Relaxed structures: Ag8CuIn5

The amount of Zn in Ag8CuIn5 was varied, by putting it in place of one Ag atom (site 6 of 8) in cells of 56 and 14 atoms. In each cell the atoms and the lattice relaxed.

Ag8CuIn5 (P3m1), relaxed in HSE06 (our DFT code):
{"group": "P3m1", "cell": {"a": 3.082, "c": 34.047}, "sites": [["Ag", "1a", 0, 0, 0.0877], ["Ag", "1a", 0, 0, 0.4128], ["Ag", "1a", 0, 0, 0.5545], ["Ag", "1a", 0, 0, 0.8109], ["Ag", "1a", 0, 0, 0.952], ["Ag", "1c", "2/3", "1/3", 0.0196], ["Ag", "1c", "2/3", "1/3", 0.6224], ["Ag", "1c", "2/3", "1/3", 0.743], ["Cu", "1a", 0, 0, 0.6826], ["In", "1a", 0, 0, 0.2494], ["In", "1c", "2/3", "1/3", 0.1609], ["In", "1c", "2/3", "1/3", 0.3388], ["In", "1c", "2/3", "1/3", 0.4841], ["In", "1c", "2/3", "1/3", 0.8813]]}

Ag8CuIn5 (P3m1), relaxed in LDA (CP2K):
{"group": "P3m1", "cell": {"a": 3.012, "c": 32.913}, "sites": [["Ag", "1a", 0, 0, 0.0867], ["Ag", "1a", 0, 0, 0.4135], ["Ag", "1a", 0, 0, 0.5561], ["Ag", "1a", 0, 0, 0.8102], ["Ag", "1a", 0, 0, 0.9516], ["Ag", "1c", "2/3", "1/3", 0.0191], ["Ag", "1c", "2/3", "1/3", 0.6237], ["Ag", "1c", "2/3", "1/3", 0.7425], ["Cu", "1a", 0, 0, 0.6831], ["In", "1a", 0, 0, 0.2484], ["In", "1c", "2/3", "1/3", 0.1595], ["In", "1c", "2/3", "1/3", 0.3394], ["In", "1c", "2/3", "1/3", 0.4853], ["In", "1c", "2/3", "1/3", 0.8809]]}

Zn substituting for Ag (site 6 of 8) in Ag8CuIn5 (P3m1), 3.12% Zn, relaxed in PBEsol (our DFT code):
{"group": "P3m1", "cell": {"a": 6.093, "c": 32.913}, "sites": [["Ag", "1a", 0, 0, 0.0192], ["Ag", "1a", 0, 0, 0.6201], ["Ag", "1c", "2/3", "1/3", 0.0871], ["Ag", "1c", "2/3", "1/3", 0.4129], ["Ag", "1c", "2/3", "1/3", 0.5588], ["Ag", "1c", "2/3", "1/3", 0.8085], ["Ag", "1c", "2/3", "1/3", 0.9512], ["Ag", "3d", 0.007, 0.5035, 0.7407], ["Ag", "3d", 0.0104, 0.5052, 0.6266], ["Ag", "3d", 0.1652, 0.3304, 0.8085], ["Ag", "3d", 0.1666, 0.3332, 0.4133], ["Ag", "3d", 0.1667, 0.3335, 0.087], ["Ag", "3d", 0.1669, 0.3337, 0.9513], ["Ag", "3d", 0.1707, 0.3413, 0.5562], ["Ag", "3d", 0.5001, 0.0003, 0.0192], ["Cu", "1c", "2/3", "1/3", 0.6834], ["Cu", "3d", 0.1413, 0.2827, 0.6847], ["In", "1a", 0, 0, 0.1599], ["In", "1a", 0, 0, 0.3388], ["In", "1a", 0, 0, 0.486], ["In", "1a", 0, 0, 0.8802], ["In", "1c", "2/3", "1/3", 0.2489], ["In", "3d", 0, 0.5, 0.8799], ["In", "3d", 0.0001, 0.5001, 0.3386], ["In", "3d", 0.1666, 0.3333, 0.2484], ["In", "3d", 0.5, 0, 0.1601], ["In", "3d", 0.5008, 0.0016, 0.4852], ["Zn", "1a", 0, 0, 0.7457]]}

Zn substituting for Ag (site 6 of 8) in Ag8CuIn5 (P3m1), 12.5% Zn, relaxed in PBEsol (our DFT code):
14
Lattice="3.0498 0 0 -1.5249 2.6412 0 0 0 32.6458" pbc="T T T"
Ag 1.525 0.88 0.537
Ag 0 0 2.768
In 1.525 0.88 5.174
In 0 0 8.113
In 1.525 0.88 11.12
Ag 0 0 13.568
In 1.525 0.88 15.937
Ag 0 0 18.275
Ag 1.525 0.88 20.504
Cu 0 0 22.47
Zn 1.525 0.88 24.216
Ag 0 0 26.258
In 1.525 0.88 28.624
Ag 0 0 30.956

Zn substituting for Ag (site 6 of 8) in Ag8CuIn5 (P3m1), 12.5% Zn, relaxed in r2SCAN (our DFT code):
14
Lattice="3.0841 0 0 -1.542 2.6709 0 0 0 33.0425" pbc="T T T"
Ag 1.542 0.89 0.515
Ag 0 0 2.77
In 1.542 0.89 5.22
In 0 0 8.199
In 1.542 0.89 11.282
Ag 0 0 13.76
In 1.542 0.89 16.161
Ag 0 0 18.539
Ag 1.542 0.89 20.792
Cu 0 0 22.767
Zn 1.542 0.89 24.497
Ag 0 0 26.545
In 1.542 0.89 28.942
Ag 0 0 31.308

Zn substituting for Ag (site 6 of 8) in Ag8CuIn5 (P3m1), 12.5% Zn, relaxed in OFR2 (VASP):
14
Lattice="3.0598 0 0 -1.5299 2.6498 0 0 0 32.7338" pbc="T T T"
Ag 1.53 0.883 0.515
Ag 0 0 2.747
In 1.53 0.883 5.166
In 0 0 8.124
In 1.53 0.883 11.176
Ag 0 0 13.63
In 1.53 0.883 16.003
Ag 0 0 18.351
Ag 1.53 0.883 20.581
Cu 0 0 22.546
Zn 1.53 0.883 24.278
Ag 0 0 26.314
In 1.53 0.883 28.684
Ag 0 0 31.021

Zn substituting for Ag (site 6 of 8) in Ag8CuIn5 (P3m1), 12.5% Zn, relaxed in HSE06 (our DFT code):
14
Lattice="3.0889 0 0 -1.5445 2.6751 0 0 0 33.5748" pbc="T T T"
Ag 1.544 0.892 0.586
Ag 0 0 2.896
In 1.544 0.892 5.378
In 0 0 8.372
In 1.544 0.892 11.41
Ag 0 0 13.929
In 1.544 0.892 16.34
Ag 0 0 18.724
Ag 1.544 0.892 21.026
Cu 0 0 23.086
Zn 1.544 0.892 24.919
Ag 0 0 27.041
In 1.544 0.892 29.459
Ag 0 0 31.857

Zn substituting for Ag (site 6 of 8) in Ag8CuIn5 (P3m1), 12.5% Zn, relaxed in LDA (CP2K):
14
Lattice="3.0227 0 0 -1.5114 2.6178 0 0 0 32.3956" pbc="T T T"
Ag 1.511 0.873 0.529
Ag 0 0 2.746
In 1.511 0.873 5.129
In 0 0 8.051
In 1.511 0.873 11.039
Ag 0 0 13.467
In 1.511 0.873 15.817
Ag 0 0 18.134
Ag 1.511 0.873 20.352
Cu 0 0 22.308
Zn 1.511 0.873 24.035
Ag 0 0 26.053
In 1.511 0.873 28.399
Ag 0 0 30.71
